Monoclinic Au5Ag2 from first principles

The starting structure is a calculated one from the Alexandria database (agm003288391).

We optimised the atoms and lattice with plane-wave r2SCAN in our DFT code, keeping the symmetry. For comparison we relaxed it with PBEsol (our DFT code) and the machine-learned potential PET-MAD-S 1.6.

Computing times, on virtual CPUs of a shared AMD EPYC server
Method | k-points | One run
r2SCAN (our DFT code) | 7×7×5 | 2.3 min on 2 CPUs
r2SCAN (VASP) | 7×7×5 | not given
PBEsol (our DFT code) | 7×7×5 | 1.8 min on 2 CPUs
TM (VASP) | 7×7×5 | not given
r2SCAN+SOC (our DFT code) | 7×7×5 | 2.3 min on 8 CPUs
HSE06 (our DFT code) | 7×7×5 | 1.9 min on 16 CPUs
PET-MAD-S 1.6 | n/a | under 1 s on 1 CPU
One run is the wall time to compute the 14-atom cell from scratch, at fixed geometry with those k-points, plus any analysis of its bands, orbitals and charges, which differs between methods.

The density of states is a broadened average over interpolated bands, and can be 20% or more from the value at the Fermi level itself.

{"space_group": "C2/c (No. 15)", "abc_angstrom": [12.919, 5.03, 7.543], "angles": [90, 92.1, 90], "sites": [["Ag", "8f", 0.0713, 0.1649, 0.1061], ["Au", "4e", 0, 0.6651, 0.25], ["Au", "8f", 0.1422, 0.3353, 0.4635], ["Au", "8f", 0.2867, 0.3353, 0.1798]]}

At 0 K, PBEsol finds no imaginary vibration at the zone centre.

Formation energy (eV/atom): r2SCAN gives −0.050, PBEsol gives −0.034, PET-MAD-S 1.6 gives −0.016
Volume per atom (Å³): r2SCAN gives 17.49, PBEsol gives 16.91, PET-MAD-S 1.6 gives 17.75
Bulk modulus (GPa): PET-MAD-S 1.6 gives 112
Density of states within 0.4 eV of E_F (states/eV per atom): r2SCAN gives 0.26, PBEsol gives 0.28
Highest phonon at Γ (cm⁻¹): PBEsol gives 160, PET-MAD-S 1.6 gives 143

It has no band gap in r2SCAN. It has none in HSE06 either. The force field EAM disagrees on the bulk modulus, giving 148 GPa.